Relaxed structures: K2Pb2Si2O7

Films of K2Pb2Si2O7 with (10-10) faces were cut to different thicknesses. Each has the bulk's composition, and bare surfaces. The in-plane lattice was held at the bulk's, and all atoms relaxed.

The (10-10) surface of K2Pb2Si2O7 (P-3), 5.0 Å film, relaxed in PBE (GPAW):
13
Lattice="5.7342 0 0 0 7.8586 0 0 0 16.3132" pbc="T T F"
Pb 4.461 4.374 6.072
O 0.763 4.883 6.621
K 1.51 0.824 6.939
O 4.559 2.253 7.092
O 2.999 6.317 7.161
Si 1.883 5.283 7.762
O 2.867 3.929 8.157
Si 3.851 2.575 8.551
O 2.735 1.541 9.152
O 1.176 5.606 9.222
K 4.224 7.035 9.374
O 4.971 2.976 9.692
Pb 1.273 3.485 10.242

The (10-10) surface of K2Pb2Si2O7 (P-3), 9.9 Å film, relaxed in PBE (GPAW):
26
Lattice="5.7342 0 0 0 7.8586 0 0 0 21.2831" pbc="T T F"
Pb 5.001 4.812 6.291
O 3.899 2.864 6.687
K 5.453 0.557 6.802
O 3.646 6.142 7.417
O 0.939 5.578 7.738
O 1.606 1.865 8.064
Si 3.109 2.53 8.11
Si 2.444 5.584 8.417
O 2.923 4.02 8.899
O 4.161 1.629 9.033
Pb 0.202 2.936 9.63
O 2.409 6.372 9.879
K 5.501 7.051 9.9
K 3.101 0.808 11.383
O 0.458 1.486 11.404
Pb 2.665 4.923 11.653
O 4.44 6.23 12.25
O 5.679 3.839 12.384
Si 0.423 2.274 12.866
Si 5.492 5.329 13.173
O 1.261 5.994 13.219
O 1.929 2.28 13.546
O 4.955 1.716 13.866
K 3.148 7.301 14.481
O 4.702 4.995 14.596
Pb 3.6 3.047 14.992

The (10-10) surface of K2Pb2Si2O7 (P-3), 14.9 Å film, relaxed in PBE (GPAW):
39
Lattice="5.7342 0 0 0 7.8586 0 0 0 26.253" pbc="T T F"
Pb 4.9 4.643 6.289
O 3.728 2.706 6.713
K 5.286 0.402 6.9
O 3.485 6.039 7.224
O 0.793 5.608 7.755
O 1.433 1.8 8.195
Si 2.952 2.452 8.158
Si 2.342 5.559 8.328
O 2.767 3.99 8.829
O 4.017 1.623 9.133
Pb 0.029 3.008 9.62
O 2.473 6.348 9.784
K 5.58 7.157 10.078
K 2.845 0.661 11.521
O 0.349 1.774 11.467
Pb 2.719 4.874 11.515
O 4.388 6.137 12.28
O 1.326 6.218 12.639
Si 0.092 2.245 13.032
O 0 3.929 13.126
Si 5.642 5.614 13.221
O 4.408 1.641 13.614
O 1.346 1.721 13.973
Pb 3.015 2.985 14.738
K 2.889 7.197 14.732
O 5.385 6.084 14.786
K 0.154 0.702 16.175
O 3.261 1.51 16.469
Pb 5.705 4.851 16.633
O 1.717 6.236 17.12
O 2.967 3.868 17.424
Si 3.392 2.3 17.924
Si 2.782 5.407 18.095
O 4.301 6.058 18.058
O 4.942 2.25 18.498
O 2.249 1.82 19.029
K 0.448 7.457 19.353
O 2.006 5.153 19.54
Pb 0.835 3.215 19.964
